Relaxed structures: TaNb7N8

In TaNb7N8, every N atom was replaced by C or P. Each began in the structure of TaNb7N8, and the atoms and the lattice relaxed within its symmetry.

TaNb7N8 (Fmm2), relaxed in revTPSS (VASP):
{"group": "Fmm2", "cell": {"a": 5.893, "b": 11.522, "c": 10.206}, "sites": [["N", "8c", 0, 0.1248, 0.0428], ["N", "8c", 0, 0.1251, 0.5416], ["N", "16e", 0.2483, 0.1246, 0.2911], ["Nb", "4a", 0, 0, 0.7079], ["Nb", "8b", 0.25, 0.25, 0.4584], ["Nb", "8c", 0, 0.2495, 0.7083], ["Nb", "8d", 0.2494, 0, 0.4585], ["Ta", "4a", 0, 0, 0.2083]]}

TaNb7C8 (Fmm2), relaxed in revTPSS (VASP):
{"group": "Fmm2", "cell": {"a": 6.075, "b": 11.494, "c": 10.524}, "sites": [["C", "8c", 0, 0.1247, 0.0423], ["C", "8c", 0, 0.1252, 0.5417], ["C", "16e", 0.249, 0.1247, 0.2913], ["Nb", "4a", 0, 0, 0.708], ["Nb", "8b", 0.25, 0.25, 0.4582], ["Nb", "8c", 0, 0.2499, 0.7085], ["Nb", "8d", 0.2496, 0, 0.4585], ["Ta", "4a", 0, 0, 0.2083]]}

TaNb7P8 (Fmm2), relaxed in revTPSS (VASP):
{"group": "Fmm2", "cell": {"a": 6.585, "b": 13.375, "c": 11.407}, "sites": [["Nb", "4a", 0, 0, 0.708], ["Nb", "8b", 0.25, 0.25, 0.4583], ["Nb", "8c", 0, 0.2499, 0.7084], ["Nb", "8d", 0.2496, 0, 0.4585], ["P", "8c", 0, 0.125, 0.0418], ["P", "8c", 0, 0.1252, 0.5416], ["P", "16e", 0.2497, 0.1249, 0.2916], ["Ta", "4a", 0, 0, 0.2083]]}

TaNb7C8 (Fmm2), held on the lattice of TaNb7N8, relaxed in PBEsol (VASP):
{"group": "Fmm2", "cell": {"a": 5.866, "b": 11.431, "c": 10.159}, "sites": [["C", "8c", 0, 0.1249, 0.042], ["C", "8c", 0, 0.1251, 0.5416], ["C", "16e", 0.2495, 0.1249, 0.2915], ["Nb", "4a", 0, 0, 0.7082], ["Nb", "8b", 0.25, 0.25, 0.4583], ["Nb", "8c", 0, 0.2499, 0.7084], ["Nb", "8d", 0.2498, 0, 0.4584], ["Ta", "4a", 0, 0, 0.2083]]}

TaNb7C8 (Fmm2), held on the lattice of TaNb7N8, relaxed in revTPSS (VASP):
{"group": "Fmm2", "cell": {"a": 5.893, "b": 11.522, "c": 10.206}, "sites": [["C", "8c", 0, 0.1248, 0.0421], ["C", "8c", 0, 0.1251, 0.5417], ["C", "16e", 0.2493, 0.1248, 0.2914], ["Nb", "4a", 0, 0, 0.7081], ["Nb", "8b", 0.25, 0.25, 0.4583], ["Nb", "8c", 0, 0.2499, 0.7084], ["Nb", "8d", 0.2498, 0, 0.4584], ["Ta", "4a", 0, 0, 0.2083]]}
